Relaxed structures: TaC

In TaC, one Ta atom in 27 was replaced by Na or Sc. All runs used one cell of 54 atoms, in which the atoms and the lattice relaxed.

TaC (Fm-3m), relaxed in mBEEF (VASP):
{"group": "Fm-3m", "cell": {"a": 4.431}, "sites": [["C", "4b", 0, 0, 0.5], ["Ta", "4a", 0, 0, 0]]}

TaC (Fm-3m), relaxed in HISS (our DFT code):
{"group": "Fm-3m", "cell": {"a": 4.435}, "sites": [["C", "4b", 0, 0, 0.5], ["Ta", "4a", 0, 0, 0]]}

Na substituting for Ta in TaC (Fm-3m), 1 in 27, relaxed in r2SCAN (our DFT code):
{"group": "Fm-3m", "cell": {"a": 13.398}, "sites": [["C", "4b", 0, 0, 0.5], ["C", "24e", 0, 0, 0.1718], ["C", "32f", 0.1673, 0.1673, 0.1673], ["C", "48i", 0, 0.1673, 0.3327], ["Na", "4a", 0, 0, 0], ["Ta", "24e", 0, 0, 0.3378], ["Ta", "32f", 0.1655, 0.1655, 0.3345], ["Ta", "48h", 0, 0.1644, 0.1644]]}

Na substituting for Ta in TaC (Fm-3m), 1 in 27, relaxed in PBEsol (Quantum ESPRESSO):
{"group": "Fm-3m", "cell": {"a": 13.327}, "sites": [["C", "4b", 0, 0, 0.5], ["C", "24e", 0, 0, 0.1715], ["C", "32f", 0.167, 0.167, 0.167], ["C", "48i", 0, 0.1671, 0.3329], ["Na", "4a", 0, 0, 0], ["Ta", "24e", 0, 0, 0.3371], ["Ta", "32f", 0.166, 0.166, 0.334], ["Ta", "48h", 0, 0.165, 0.165]]}

Na substituting for Ta in TaC (Fm-3m), 1 in 27, relaxed in LDA (our DFT code):
{"group": "Fm-3m", "cell": {"a": 13.249}, "sites": [["C", "4b", 0, 0, 0.5], ["C", "24e", 0, 0, 0.1713], ["C", "32f", 0.1669, 0.1669, 0.1669], ["C", "48i", 0, 0.167, 0.333], ["Na", "4a", 0, 0, 0], ["Ta", "24e", 0, 0, 0.337], ["Ta", "32f", 0.1661, 0.1661, 0.3339], ["Ta", "48h", 0, 0.165, 0.165]]}

Na substituting for Ta in TaC (Fm-3m), 1 in 27, relaxed in mBEEF (VASP):
{"group": "Fm-3m", "cell": {"a": 13.307}, "sites": [["C", "4b", 0, 0, 0.5], ["C", "24e", 0, 0, 0.1716], ["C", "32f", 0.1672, 0.1672, 0.1672], ["C", "48i", 0, 0.1673, 0.3327], ["Na", "4a", 0, 0, 0], ["Ta", "24e", 0, 0, 0.338], ["Ta", "32f", 0.1654, 0.1654, 0.3346], ["Ta", "48h", 0, 0.1644, 0.1644]]}

Na substituting for Ta in TaC (Fm-3m), 1 in 27, relaxed in HISS (our DFT code):
{"group": "Fm-3m", "cell": {"a": 13.318}, "sites": [["C", "4b", 0, 0, 0.5], ["C", "24e", 0, 0, 0.1717], ["C", "32f", 0.1675, 0.1675, 0.1675], ["C", "48i", 0, 0.1674, 0.3326], ["Na", "4a", 0, 0, 0], ["Ta", "24e", 0, 0, 0.3381], ["Ta", "32f", 0.1654, 0.1654, 0.3346], ["Ta", "48h", 0, 0.1641, 0.1641]]}

Na substituting for Ta in TaC (Fm-3m), 1 in 27, relaxed in HSE06 (our DFT code):
{"group": "Fm-3m", "cell": {"a": 13.359}, "sites": [["C", "4b", 0, 0, 0.5], ["C", "24e", 0, 0, 0.1716], ["C", "32f", 0.1674, 0.1674, 0.1674], ["C", "48i", 0, 0.1674, 0.3326], ["Na", "4a", 0, 0, 0], ["Ta", "24e", 0, 0, 0.3379], ["Ta", "32f", 0.1654, 0.1654, 0.3346], ["Ta", "48h", 0, 0.1643, 0.1643]]}

Sc substituting for Ta in TaC (Fm-3m), 1 in 27, relaxed in r2SCAN (our DFT code):
{"group": "Fm-3m", "cell": {"a": 13.397}, "sites": [["C", "4b", 0, 0, 0.5], ["C", "24e", 0, 0, 0.169], ["C", "32f", 0.1676, 0.1676, 0.1676], ["C", "48i", 0, 0.1674, 0.3326], ["Sc", "4a", 0, 0, 0], ["Ta", "24e", 0, 0, 0.3359], ["Ta", "32f", 0.1651, 0.1651, 0.3349], ["Ta", "48h", 0, 0.1653, 0.1653]]}

Sc substituting for Ta in TaC (Fm-3m), 1 in 27, relaxed in PBEsol (Quantum ESPRESSO):
{"group": "Fm-3m", "cell": {"a": 13.325}, "sites": [["C", "4b", 0, 0, 0.5], ["C", "24e", 0, 0, 0.1686], ["C", "32f", 0.167, 0.167, 0.167], ["C", "48i", 0, 0.1668, 0.3332], ["Sc", "4a", 0, 0, 0], ["Ta", "24e", 0, 0, 0.3351], ["Ta", "32f", 0.1662, 0.1662, 0.3338], ["Ta", "48h", 0, 0.1661, 0.1661]]}

Sc substituting for Ta in TaC (Fm-3m), 1 in 27, relaxed in LDA (our DFT code):
{"group": "Fm-3m", "cell": {"a": 13.249}, "sites": [["C", "4b", 0, 0, 0.5], ["C", "24e", 0, 0, 0.1685], ["C", "32f", 0.167, 0.167, 0.167], ["C", "48i", 0, 0.1668, 0.3332], ["Sc", "4a", 0, 0, 0], ["Ta", "24e", 0, 0, 0.3349], ["Ta", "32f", 0.1662, 0.1662, 0.3338], ["Ta", "48h", 0, 0.1661, 0.1661]]}

Sc substituting for Ta in TaC (Fm-3m), 1 in 27, relaxed in mBEEF (VASP):
{"group": "Fm-3m", "cell": {"a": 13.308}, "sites": [["C", "4b", 0, 0, 0.5], ["C", "24e", 0, 0, 0.1692], ["C", "32f", 0.1675, 0.1675, 0.1675], ["C", "48i", 0, 0.1673, 0.3327], ["Sc", "4a", 0, 0, 0], ["Ta", "24e", 0, 0, 0.336], ["Ta", "32f", 0.1652, 0.1652, 0.3348], ["Ta", "48h", 0, 0.1655, 0.1655]]}

Sc substituting for Ta in TaC (Fm-3m), 1 in 27, relaxed in HISS (our DFT code):
{"group": "Fm-3m", "cell": {"a": 13.316}, "sites": [["C", "4b", 0, 0, 0.5], ["C", "24e", 0, 0, 0.1689], ["C", "32f", 0.1676, 0.1676, 0.1676], ["C", "48i", 0, 0.1674, 0.3326], ["Sc", "4a", 0, 0, 0], ["Ta", "24e", 0, 0, 0.3361], ["Ta", "32f", 0.1652, 0.1652, 0.3348], ["Ta", "48h", 0, 0.1653, 0.1653]]}

Sc substituting for Ta in TaC (Fm-3m), 1 in 27, relaxed in HSE06 (our DFT code):
{"group": "Fm-3m", "cell": {"a": 13.358}, "sites": [["C", "4b", 0, 0, 0.5], ["C", "24e", 0, 0, 0.1688], ["C", "32f", 0.1676, 0.1676, 0.1676], ["C", "48i", 0, 0.1674, 0.3326], ["Sc", "4a", 0, 0, 0], ["Ta", "24e", 0, 0, 0.3359], ["Ta", "32f", 0.1652, 0.1652, 0.3348], ["Ta", "48h", 0, 0.1653, 0.1653]]}
